Relaxed structures: Pt4AgTiCu4

Hydrostatic pressure was applied to Pt4AgTiCu4. The atoms and the lattice relaxed at each pressure.

Pt4AgTiCu4 (Pmmm), relaxed in optB88-vdW (VASP):
{"group": "Pmmm", "cell": {"a": 2.846, "b": 3.607, "c": 14.034}, "sites": [["Ag", "1c", 0, 0, 0.5], ["Cu", "2t", 0.5, 0.5, 0.2041], ["Cu", "2t", 0.5, 0.5, 0.395], ["Pt", "2q", 0, 0, 0.1018], ["Pt", "2q", 0, 0, 0.2995], ["Ti", "1f", 0.5, 0.5, 0]]}

Pt4AgTiCu4 (Pmmm), at 5 GPa, relaxed in r2SCAN (our DFT code):
{"group": "Pmmm", "cell": {"a": 2.797, "b": 3.54, "c": 13.798}, "sites": [["Ag", "1c", 0, 0, 0.5], ["Cu", "2t", 0.5, 0.5, 0.2049], ["Cu", "2t", 0.5, 0.5, 0.396], ["Pt", "2q", 0, 0, 0.1028], ["Pt", "2q", 0, 0, 0.3003], ["Ti", "1f", 0.5, 0.5, 0]]}

Pt4AgTiCu4 (Pmmm), at 5 GPa, relaxed in PBEsol (our DFT code):
{"group": "Pmmm", "cell": {"a": 2.764, "b": 3.552, "c": 13.675}, "sites": [["Ag", "1c", 0, 0, 0.5], ["Cu", "2t", 0.5, 0.5, 0.2046], ["Cu", "2t", 0.5, 0.5, 0.3967], ["Pt", "2q", 0, 0, 0.1029], ["Pt", "2q", 0, 0, 0.3003], ["Ti", "1f", 0.5, 0.5, 0]]}

Pt4AgTiCu4 (Pmmm), at 5 GPa, relaxed in HSE06 (our DFT code):
{"group": "Pmmm", "cell": {"a": 2.851, "b": 3.48, "c": 13.884}, "sites": [["Ag", "1c", 0, 0, 0.5], ["Cu", "2t", 0.5, 0.5, 0.2035], ["Cu", "2t", 0.5, 0.5, 0.3948], ["Pt", "2q", 0, 0, 0.1009], ["Pt", "2q", 0, 0, 0.2988], ["Ti", "1f", 0.5, 0.5, 0]]}

Pt4AgTiCu4 (Pmmm), at 10 GPa, relaxed in r2SCAN (our DFT code):
{"group": "Pmmm", "cell": {"a": 2.775, "b": 3.514, "c": 13.703}, "sites": [["Ag", "1c", 0, 0, 0.5], ["Cu", "2t", 0.5, 0.5, 0.2051], ["Cu", "2t", 0.5, 0.5, 0.397], ["Pt", "2q", 0, 0, 0.1031], ["Pt", "2q", 0, 0, 0.3007], ["Ti", "1f", 0.5, 0.5, 0]]}

Pt4AgTiCu4 (Pmmm), at 10 GPa, relaxed in PBEsol (our DFT code):
{"group": "Pmmm", "cell": {"a": 2.745, "b": 3.526, "c": 13.586}, "sites": [["Ag", "1c", 0, 0, 0.5], ["Cu", "2t", 0.5, 0.5, 0.2048], ["Cu", "2t", 0.5, 0.5, 0.3975], ["Pt", "2q", 0, 0, 0.1031], ["Pt", "2q", 0, 0, 0.3007], ["Ti", "1f", 0.5, 0.5, 0]]}

Pt4AgTiCu4 (Pmmm), at 10 GPa, relaxed in HSE06 (our DFT code):
{"group": "Pmmm", "cell": {"a": 2.827, "b": 3.454, "c": 13.778}, "sites": [["Ag", "1c", 0, 0, 0.5], ["Cu", "2t", 0.5, 0.5, 0.2039], ["Cu", "2t", 0.5, 0.5, 0.396], ["Pt", "2q", 0, 0, 0.1013], ["Pt", "2q", 0, 0, 0.2994], ["Ti", "1f", 0.5, 0.5, 0]]}

Pt4AgTiCu4 (Pmmm), at 20 GPa, relaxed in r2SCAN (our DFT code):
{"group": "Pmmm", "cell": {"a": 2.74, "b": 3.469, "c": 13.544}, "sites": [["Ag", "1c", 0, 0, 0.5], ["Cu", "2t", 0.5, 0.5, 0.2054], ["Cu", "2t", 0.5, 0.5, 0.3985], ["Pt", "2q", 0, 0, 0.1036], ["Pt", "2q", 0, 0, 0.3014], ["Ti", "1f", 0.5, 0.5, 0]]}

Pt4AgTiCu4 (Pmmm), at 20 GPa, relaxed in PBEsol (our DFT code):
{"group": "Pmmm", "cell": {"a": 2.713, "b": 3.48, "c": 13.436}, "sites": [["Ag", "1c", 0, 0, 0.5], ["Cu", "2t", 0.5, 0.5, 0.205], ["Cu", "2t", 0.5, 0.5, 0.3988], ["Pt", "2q", 0, 0, 0.1035], ["Pt", "2q", 0, 0, 0.3013], ["Ti", "1f", 0.5, 0.5, 0]]}

Pt4AgTiCu4 (Pmmm), at 20 GPa, relaxed in optB88-vdW (VASP):
{"group": "Pmmm", "cell": {"a": 2.756, "b": 3.498, "c": 13.642}, "sites": [["Ag", "1c", 0, 0, 0.5], ["Cu", "2t", 0.5, 0.5, 0.2051], ["Cu", "2t", 0.5, 0.5, 0.3988], ["Pt", "2q", 0, 0, 0.1032], ["Pt", "2q", 0, 0, 0.3013], ["Ti", "1f", 0.5, 0.5, 0]]}

Pt4AgTiCu4 (Pmmm), at 20 GPa, relaxed in HSE06 (our DFT code):
{"group": "Pmmm", "cell": {"a": 2.787, "b": 3.41, "c": 13.605}, "sites": [["Ag", "1c", 0, 0, 0.5], ["Cu", "2t", 0.5, 0.5, 0.2044], ["Cu", "2t", 0.5, 0.5, 0.3977], ["Pt", "2q", 0, 0, 0.102], ["Pt", "2q", 0, 0, 0.3003], ["Ti", "1f", 0.5, 0.5, 0]]}
